Relaxed structures: NiCu3

Hydrostatic pressure was applied to NiCu3. The atoms and the lattice relaxed at each pressure.

NiCu3 (Cmmm), unstable to distortion according to a learned potential, relaxed in r2SCAN (VASP):
{"group": "Cmmm", "cell": {"a": 2.665, "b": 4.099, "c": 8.213}, "sites": [["Cu", "2d", 0, 0, 0.5], ["Cu", "4l", 0, 0.5, 0.2466], ["Ni", "2a", 0, 0, 0]]}

NiCu3 (Cmmm), unstable to distortion according to a learned potential, relaxed in AM05 (SIESTA):
{"group": "Cmmm", "cell": {"a": 2.638, "b": 4.076, "c": 8.176}, "sites": [["Cu", "2d", 0, 0, 0.5], ["Cu", "4l", 0, 0.5, 0.2471], ["Ni", "2a", 0, 0, 0]]}

NiCu3 (Cmmm), at 1.5 GPa, relaxed in r2SCAN (VASP):
{"group": "Cmmm", "cell": {"a": 2.659, "b": 4.087, "c": 8.19}, "sites": [["Cu", "2d", 0, 0, 0.5], ["Cu", "4l", 0, 0.5, 0.2467], ["Ni", "2a", 0, 0, 0]]}

NiCu3 (Cmmm), at 1.5 GPa, relaxed in PBEsol (GPAW):
{"group": "Cmmm", "cell": {"a": 2.641, "b": 4.095, "c": 8.206}, "sites": [["Cu", "2d", 0, 0, 0.5], ["Cu", "4l", 0, 0.5, 0.2468], ["Ni", "2a", 0, 0, 0]]}

NiCu3 (Cmmm), at 1.5 GPa, relaxed in AM05 (SIESTA):
{"group": "Cmmm", "cell": {"a": 2.625, "b": 4.07, "c": 8.162}, "sites": [["Cu", "2d", 0, 0, 0.5], ["Cu", "4l", 0, 0.5, 0.2472], ["Ni", "2a", 0, 0, 0]]}

NiCu3 (Cmmm), at 3 GPa, relaxed in r2SCAN (VASP):
{"group": "Cmmm", "cell": {"a": 2.652, "b": 4.075, "c": 8.167}, "sites": [["Cu", "2d", 0, 0, 0.5], ["Cu", "4l", 0, 0.5, 0.2469], ["Ni", "2a", 0, 0, 0]]}

NiCu3 (Cmmm), at 3 GPa, relaxed in PBEsol (GPAW):
{"group": "Cmmm", "cell": {"a": 2.636, "b": 4.083, "c": 8.181}, "sites": [["Cu", "2d", 0, 0, 0.5], ["Cu", "4l", 0, 0.5, 0.2469], ["Ni", "2a", 0, 0, 0]]}

NiCu3 (Cmmm), at 3 GPa, relaxed in AM05 (SIESTA):
{"group": "Cmmm", "cell": {"a": 2.619, "b": 4.061, "c": 8.142}, "sites": [["Cu", "2d", 0, 0, 0.5], ["Cu", "4l", 0, 0.5, 0.2475], ["Ni", "2a", 0, 0, 0]]}

NiCu3 (Cmmm), at 4.5 GPa, relaxed in r2SCAN (VASP):
{"group": "Cmmm", "cell": {"a": 2.647, "b": 4.063, "c": 8.142}, "sites": [["Cu", "2d", 0, 0, 0.5], ["Cu", "4l", 0, 0.5, 0.247], ["Ni", "2a", 0, 0, 0]]}

NiCu3 (Cmmm), at 4.5 GPa, relaxed in PBEsol (GPAW):
{"group": "Cmmm", "cell": {"a": 2.632, "b": 4.071, "c": 8.157}, "sites": [["Cu", "2d", 0, 0, 0.5], ["Cu", "4l", 0, 0.5, 0.2469], ["Ni", "2a", 0, 0, 0]]}

NiCu3 (Cmmm), at 4.5 GPa, relaxed in AM05 (SIESTA):
{"group": "Cmmm", "cell": {"a": 2.615, "b": 4.052, "c": 8.12}, "sites": [["Cu", "2d", 0, 0, 0.5], ["Cu", "4l", 0, 0.5, 0.2476], ["Ni", "2a", 0, 0, 0]]}

NiCu3 (Cmmm), at 6 GPa, relaxed in r2SCAN (VASP):
{"group": "Cmmm", "cell": {"a": 2.643, "b": 4.051, "c": 8.118}, "sites": [["Cu", "2d", 0, 0, 0.5], ["Cu", "4l", 0, 0.5, 0.2471], ["Ni", "2a", 0, 0, 0]]}

NiCu3 (Cmmm), at 6 GPa, relaxed in PBEsol (GPAW):
{"group": "Cmmm", "cell": {"a": 2.627, "b": 4.06, "c": 8.133}, "sites": [["Cu", "2d", 0, 0, 0.5], ["Cu", "4l", 0, 0.5, 0.247], ["Ni", "2a", 0, 0, 0]]}

NiCu3 (Cmmm), at 6 GPa, relaxed in AM05 (SIESTA):
{"group": "Cmmm", "cell": {"a": 2.613, "b": 4.042, "c": 8.095}, "sites": [["Cu", "2d", 0, 0, 0.5], ["Cu", "4l", 0, 0.5, 0.2476], ["Ni", "2a", 0, 0, 0]]}
